Relaxed structures: GaAl5N6

In GaAl5N6, every Al atom was replaced by B, Sc, Y or In. Each began in the structure of GaAl5N6, and the atoms and the lattice relaxed within its symmetry.

GaSc5N6 (Amm2), relaxed in PBEsol (VASP):
{"group": "Amm2", "cell": {"a": 4.465, "b": 3.618, "c": 19.074}, "sites": [["Ga", "2a", 0, 0, 0.1123], ["N", "2a", 0, 0, 0.2175], ["N", "2a", 0, 0, 0.5599], ["N", "2a", 0, 0, 0.8884], ["N", "2b", 0.5, 0, 0.111], ["N", "2b", 0.5, 0, 0.4461], ["N", "2b", 0.5, 0, 0.7766], ["Sc", "2a", 0, 0, 0.4468], ["Sc", "2a", 0, 0, 0.7761], ["Sc", "2b", 0.5, 0, 0.2188], ["Sc", "2b", 0.5, 0, 0.5583], ["Sc", "2b", 0.5, 0, 0.8882]]}

GaY5N6 (Amm2), unstable to distortion according to a learned potential, relaxed in PBEsol (VASP):
{"group": "Amm2", "cell": {"a": 4.835, "b": 3.853, "c": 20.46}, "sites": [["Ga", "2a", 0, 0, 0.1143], ["N", "2a", 0, 0, 0.2129], ["N", "2a", 0, 0, 0.5645], ["N", "2a", 0, 0, 0.8881], ["N", "2b", 0.5, 0, 0.1107], ["N", "2b", 0.5, 0, 0.4468], ["N", "2b", 0.5, 0, 0.7756], ["Y", "2a", 0, 0, 0.4488], ["Y", "2a", 0, 0, 0.7743], ["Y", "2b", 0.5, 0, 0.2164], ["Y", "2b", 0.5, 0, 0.56], ["Y", "2b", 0.5, 0, 0.8876]]}

GaIn5N6 (Amm2), unstable to distortion according to a learned potential, relaxed in PBEsol (VASP):
{"group": "Amm2", "cell": {"a": 4.84, "b": 3.665, "c": 19.157}, "sites": [["Ga", "2a", 0, 0, 0.1117], ["In", "2a", 0, 0, 0.4484], ["In", "2a", 0, 0, 0.7745], ["In", "2b", 0.5, 0, 0.2195], ["In", "2b", 0.5, 0, 0.5578], ["In", "2b", 0.5, 0, 0.8887], ["N", "2a", 0, 0, 0.2138], ["N", "2a", 0, 0, 0.564], ["N", "2a", 0, 0, 0.8881], ["N", "2b", 0.5, 0, 0.1102], ["N", "2b", 0.5, 0, 0.4462], ["N", "2b", 0.5, 0, 0.7771]]}
